Computed properties of MnCo7 (I4/mmm)

This crystal was derived from MnFe7 (I4/mmm) by replacing Fe by Co.

How was it computed?
PBEsol: plane-wave DFT (VASP), gave the structure
PET-OMat-S: machine-learned potential, relaxed for itself
OFR2: meta-GGA DFT (VASP), at the PBEsol geometry

Computing times, on virtual CPUs of a shared AMD EPYC server
Method | k-points | One run
PBEsol (VASP) | 9×9×9 | not given
OFR2 (VASP) | 9×9×9 | not given
r2SCAN (VASP) | 9×9×9 | not given
PET-OMat-S | n/a | under 1 s on 1 CPU
PBEsol+DMFT (w2dynamics) | 10×10×10 | 11 min on 16 CPUs
One run is the wall time to compute the 8-atom cell from scratch, at fixed geometry with those k-points, plus any analysis of its bands, orbitals and charges, which differs between methods. DMFT's k-points and times are for primitive cells, which can have fewer atoms, and one run covers its bands and all the iterations of its loop.

The formation energy's elemental references include antiferromagnetic fcc Mn. OFR2 is an orbital-free form of r2SCAN, made for metals, which takes the density's Laplacian in place of the kinetic energy density. The density of states is a broadened average over interpolated bands, and can be 20% or more from the value at the Fermi level itself. Bulk MnCo7 was computed with parallel spins. At its relaxed geometry under PBEsol, the lower of two antiparallel starts ends about 85 meV per magnetic atom higher, and no other order was tried.

Where are the atoms?
data_MnCo7
_symmetry_space_group_name_H-M 'I4/mmm'
_symmetry_Int_Tables_number 139
_cell_length_a 3.939
_cell_length_b 3.939
_cell_length_c 11.099
_cell_angle_alpha 90
_cell_angle_beta 90
_cell_angle_gamma 90
loop_
_atom_site_label
_atom_site_fract_x
_atom_site_fract_y
_atom_site_fract_z
Mn1 0 0 0
Co1 0 0 0.5
Co2 0 0 0.252
Co3 0 0.5 0.1256

What does the calculation predict?
Formation energy (eV/atom): PBEsol gives 0.108, PET-OMat-S gives 0.072
Spin moment per atom (μB): PBEsol gives 1.88, OFR2 gives 1.93
Volume per atom (Å³): PBEsol gives 10.76, PET-OMat-S gives 11.24
Bulk modulus (GPa): PET-OMat-S gives 169
Density of states at E_F (states/eV per atom): PBEsol gives 1.36, OFR2 gives 0.97

It has no band gap in PBEsol, and the states at the Fermi level are mainly Co d. Dynamical mean-field theory (PBEsol+DMFT in w2dynamics; U = 7.3 eV and J = 0.88 eV on Co d; U = 6 eV and J = 0.76 eV on Mn d) describes the paramagnet at 600 K. Such results depend on U and J. The paramagnet is a metal whose carriers scatter off the localised d electrons of Mn, so no mass enhancement is given. It has unscreened d moments of up to 3.0 μB.

What is known of its stability?
At 0 K, PET-OMat-S finds it unstable, with imaginary vibration in a supercell of 64 atoms (down to 36i cm⁻¹). In PBEsol it is unstable against its elements.